Relaxed structures: AlAs

In AlAs, every Al atom was replaced by Ga or Sn. Each began in the structure of AlAs, and the atoms and the lattice relaxed within its symmetry.

AlAs (P63/mmc), relaxed in WC (GPAW):
{"group": "P6_3/mmc", "cell": {"a": 3.749, "c": 5.964}, "sites": [["Al", "2a", 0, 0, 0], ["As", "2c", "1/3", "2/3", 0.25]]}

AlAs (P63/mmc), relaxed in vdW-DF3-opt1 (Quantum ESPRESSO):
{"group": "P6_3/mmc", "cell": {"a": 3.742, "c": 5.991}, "sites": [["Al", "2a", 0, 0, 0], ["As", "2c", "1/3", "2/3", 0.25]]}

GaAs (P63/mmc), relaxed in WC (GPAW):
{"group": "P6_3/mmc", "cell": {"a": 3.715, "c": 6.378}, "sites": [["As", "2c", "1/3", "2/3", 0.25], ["Ga", "2a", 0, 0, 0]]}

GaAs (P63/mmc), relaxed in vdW-DF3-opt1 (Quantum ESPRESSO):
{"group": "P6_3/mmc", "cell": {"a": 3.712, "c": 6.378}, "sites": [["As", "2c", "1/3", "2/3", 0.25], ["Ga", "2a", 0, 0, 0]]}

SnAs (P63/mmc), relaxed in WC (GPAW):
{"group": "P6_3/mmc", "cell": {"a": 3.961, "c": 6.994}, "sites": [["As", "2c", "1/3", "2/3", 0.25], ["Sn", "2a", 0, 0, 0]]}

SnAs (P63/mmc), relaxed in vdW-DF3-opt1 (Quantum ESPRESSO):
{"group": "P6_3/mmc", "cell": {"a": 3.968, "c": 6.998}, "sites": [["As", "2c", "1/3", "2/3", 0.25], ["Sn", "2a", 0, 0, 0]]}

GaAs (P63/mmc), held on the lattice of AlAs, relaxed in WC (GPAW):
{"group": "P6_3/mmc", "cell": {"a": 3.749, "c": 5.963}, "sites": [["As", "2c", "1/3", "2/3", 0.25], ["Ga", "2a", 0, 0, 0]]}

GaAs (P63/mmc), held on the lattice of AlAs, relaxed in vdW-DF3-opt1 (Quantum ESPRESSO):
{"group": "P6_3/mmc", "cell": {"a": 3.741, "c": 5.991}, "sites": [["As", "2c", "1/3", "2/3", 0.25], ["Ga", "2a", 0, 0, 0]]}

GaAs (P63/mmc), held on the lattice of AlAs, relaxed in LDA (CP2K):
{"group": "P6_3/mmc", "cell": {"a": 3.72, "c": 5.881}, "sites": [["As", "2c", "1/3", "2/3", 0.25], ["Ga", "2a", 0, 0, 0]]}
